Relaxed structures from a DFT study of Si (Fd-3m) with Ge on 1.56% of the Si sites (7.7×10²⁰ cm⁻³); periodic array of neutral dopants, at the undoped r2SCAN lattice

They can include metastable forms, forms that only their symmetry keeps from distorting, and reference structures, such as a clean host or a free molecule. Many lattices were held, and may come from another functional.

A doped cell (1 Ge and 63 Si atoms), relaxed in r2SCAN on the undoped crystal's lattice:
64
Lattice="10.8887 0 0 0 10.8887 0 0 0 10.8887" pbc="T T T"
Si 0.679 0.683 0.682
Si 6.132 0.683 0.684
Si 3.404 3.41 0.684
Si 8.848 3.404 0.679
Si 0.682 6.126 0.679
Si 6.126 6.127 0.679
Si 3.405 8.846 0.682
Si 8.849 8.849 0.68
Si 4.764 2.043 2.04
Si 10.208 2.043 2.041
Si 2.043 4.768 2.043
Si 7.487 4.765 2.04
Si 4.764 7.486 2.042
Si 10.21 7.487 2.04
Si 2.043 10.21 2.04
Si 7.49 10.211 2.042
Si 3.404 0.682 3.401
Si 8.849 0.682 3.401
Si 0.682 3.405 3.401
Si 6.126 3.404 3.401
Si 3.403 6.128 3.401
Si 8.848 6.127 3.401
Si 0.681 8.849 3.401
Si 6.126 8.849 3.401
Si 2.044 2.044 4.761
Si 7.491 2.044 4.759
Si 4.765 4.77 4.759
Si 10.21 4.766 4.762
Si 2.043 7.487 4.76
Si 7.487 7.488 4.764
Si 4.765 10.21 4.762
Si 10.208 10.211 4.761
Si 0.678 0.683 6.119
Si 6.132 0.684 6.117
Si 3.404 3.411 6.117
Si 8.849 3.404 6.123
Si 0.683 6.127 6.124
Si 6.125 6.127 6.125
Si 3.404 8.846 6.119
Si 8.849 8.849 6.124
Si 10.21 2.043 7.485
Si 4.789 2.068 7.461
Si 2.043 4.766 7.485
Si 7.492 4.77 7.484
Si 4.764 7.488 7.486
Si 10.208 7.486 7.485
Si 2.025 10.193 7.465
Si 7.487 10.211 7.485
Ge 3.409 0.687 8.842
Si 8.849 0.682 8.845
Si 0.677 3.41 8.846
Si 6.132 3.412 8.845
Si 3.403 6.128 8.846
Si 8.849 6.128 8.846
Si 0.679 8.846 8.844
Si 6.131 8.845 8.846
Si 7.488 2.044 10.206
Si 2.025 2.064 10.225
Si 4.764 4.766 10.206
Si 10.207 4.768 10.206
Si 2.042 7.489 10.208
Si 7.49 7.486 10.207
Si 4.786 10.192 10.225
Si 10.21 10.211 10.206
